Cu3Ni3Li2 (R-3m)

This crystal was built from Pt3Ag (Pm-3m) by replacing Pt by Cu, then replacing Ag by Li, then making a 1 + 1 superlattice of Cu and Ni (111) planes.

How was it computed?
We optimised the atoms and lattice with plane-wave r2SCAN in VASP, keeping the symmetry. For comparison we relaxed it with PBEsol (VASP), the machine-learned potential MACE-MPA-0 and SCAN+rVV10 (VASP).

Computing times, on virtual CPUs of a shared Intel Xeon server
Method | k-points | One run
r2SCAN (VASP) | 11×11×11 | not given
r2SCAN (GPAW) | 11×11×11 | 5.7 min on 8 CPUs
PBEsol (VASP) | 11×11×11 | not given
LAK (VASP) | 11×11×11 | not given
SCAN+rVV10 (VASP) | 11×11×11 | not given
RPA@PBEsol (VASP) | n/a | not given
MACE-MPA-0 | n/a | under 1 s on 1 CPU
PBEsol+DMFT (w2dynamics) | 8×8×8 | not given
One run is the wall time to compute the 8-atom cell from scratch, at fixed geometry with those k-points, plus any analysis of its bands, orbitals and charges, which differs between methods. The RPA's time for a cell covers about twenty starts of its program, on the primitive cell and several k-meshes, which count as one run. DMFT's k-points and times are for primitive cells, which can have fewer atoms, and one run covers its bands and all the iterations of its loop.

The properties listed below are for a state with no moment on Ni. SCAN+rVV10 is the meta-GGA SCAN with nonlocal correlation for dispersion forces. The density of states is a broadened average over interpolated bands, and can be 20% or more from the value at the Fermi level itself.

Where are the atoms?
The crystal is trigonal (R-3m). Its primitive cell in POSCAR format:
Cu3Ni3Li2
1.0
-2.4912 -1.4383 -4.0803
2.4912 -4.3149 0
-4.9824 0 0
Li Ni Cu
2 3 3
Direct
0 0 0
0.5 0.5 0
0 0.5 0.5
0 0 0.5
0 0.5 0
0.5 0 0.5
0.5 0.5 0.5
0.5 0 0

What is known of its stability?
At 0 K, MACE-MPA-0 finds no imaginary vibration in a supercell of 64 atoms. In r2SCAN it is unstable against its elements. The RPA's numerical error is about 5 meV per atom in a crystal with a clear gap and 15 in one without (40 in a magnetic metal), or at times three times that, so it doesn't resolve smaller differences. Its formation energies count from magnetic elements whose own energies can be 0.1 to 0.2 eV per atom off. In RPA@PBEsol (VASP), at the r2SCAN geometry and so with some strain energy, this crystal's formation energy from the elements is 0.023 eV/atom.

What does the calculation predict?
Formation energy (eV/atom): r2SCAN gives 0.036, PBEsol gives 0.018, MACE-MPA-0 gives −0.008, SCAN+rVV10 gives 0.042
Volume per atom (Å³): r2SCAN gives 10.97, PBEsol gives 10.84, MACE-MPA-0 gives 11.46, SCAN+rVV10 gives 10.68
Bulk modulus (GPa): MACE-MPA-0 gives 111
Density of states within 0.4 eV of E_F (states/eV per atom): r2SCAN gives 0.74, PBEsol gives 0.83, SCAN+rVV10 gives 0.73

It has no band gap in r2SCAN, and the states at the Fermi level are mainly Ni d. Dynamical mean-field theory (PBEsol+DMFT in w2dynamics; U = 8.5 eV and J = 0.93 eV on Ni d) describes the paramagnet at 600 K. Such results depend on U and J. The paramagnet is a Fermi liquid. It has a mass enhancement of 1.8 and no large unscreened d moment.